YScAg2Ge2 (P3m1)

This crystal was modelled from YScAu2Ge2 (P3m1) by replacing Au by Ag.

We optimised the atoms and lattice with plane-wave r2SCAN in our DFT code, keeping the symmetry. For comparison we relaxed it with the hybrid HSE06 (our DFT code) and PBEsol (our DFT code).

Computing times, on virtual CPUs of a shared AMD EPYC server
Method | k-points | One run
r2SCAN (our DFT code) | 10×10×5 | 61 s on 1 CPU
PBEsol (our DFT code) | 10×10×5 | 42 s on 1 CPU
SCAN (GPAW) | 10×10×5 | not given
HSE06 (our DFT code) | 8×8×4 | 71 s on 4 CPUs
HSE12s+SOC (our DFT code) | 8×8×4 | 3.4 min on 16 CPUs
One run is the wall time to compute the 6-atom cell from scratch, at fixed geometry with those k-points, plus any analysis of its bands, orbitals and charges, which differs between methods.

HSE06 tends to make a metal's bands too wide and its moments too large, so a GGA is often nearer to measurement. The density of states is a broadened average over interpolated bands, and can be 20% or more from the value at the Fermi level itself.

The crystal is trigonal (P3m1). Its primitive cell in fractional coordinates:
a, b, c = 4.405, 4.405, 7.11 Å; α, β, γ = 90°, 90°, 120°
Sc 0 0 0.5021
Ge 0.3333 0.6667 0.696
Ge 0.6667 0.3333 0.2131
Y 0 0 0.0027
Ag 0.3333 0.6667 0.3081
Ag 0.6667 0.3333 0.7747

At 0 K, r2SCAN finds no imaginary vibration at the zone centre.

Property | Method and value
Formation energy (eV/atom) | r2SCAN gives −0.616, HSE06 gives −0.629, PBEsol gives −0.629
Volume per atom (Å³) | r2SCAN gives 19.91, HSE06 gives 19.95, PBEsol gives 19.29
Bulk modulus (GPa) | HSE06 gives 90, PBEsol gives 96
Density of states at E_F (states/eV per atom) | r2SCAN gives 0.16, HSE06 gives 0.11, PBEsol gives 0.20
Shear modulus (GPa) | HSE06 gives 51, PBEsol gives 52
Debye temperature from elasticity (K) | HSE06 gives 333, PBEsol gives 334

It has no band gap in r2SCAN, and the states at the Fermi level are mainly Sc d and Y d. It has none in HSE06 or HSE12s+SOC either. The machine-learned potential SevenNet-l3i5 disagrees on the shear modulus, giving 35 GPa. RPA@r2SCAN in the program VASP has no result, as it didn't converge within the allowed steps.